Relaxed structures: SnSi4C5

In SnSi4C5, every Sn atom was replaced by Ti, Ge or Hf. Each began in the structure of SnSi4C5, and the atoms and the lattice relaxed within its symmetry.

HfSi4C5 (P3m1), unstable to distortion according to a learned potential, relaxed in PBEsol (VASP):
{"group": "P3m1", "cell": {"a": 3.152, "c": 13.188}, "sites": [["C", "1a", 0, 0, 0.6301], ["C", "1b", "1/3", "2/3", 0.0599], ["C", "1b", "1/3", "2/3", 0.4408], ["C", "1c", "2/3", "1/3", 0.2504], ["C", "1c", "2/3", "1/3", 0.8718], ["Hf", "1a", 0, 0, 0.7982], ["Si", "1b", "1/3", "2/3", 0.2043], ["Si", "1b", "1/3", "2/3", 0.5857], ["Si", "1c", "2/3", "1/3", 0.0138], ["Si", "1c", "2/3", "1/3", 0.3949]]}
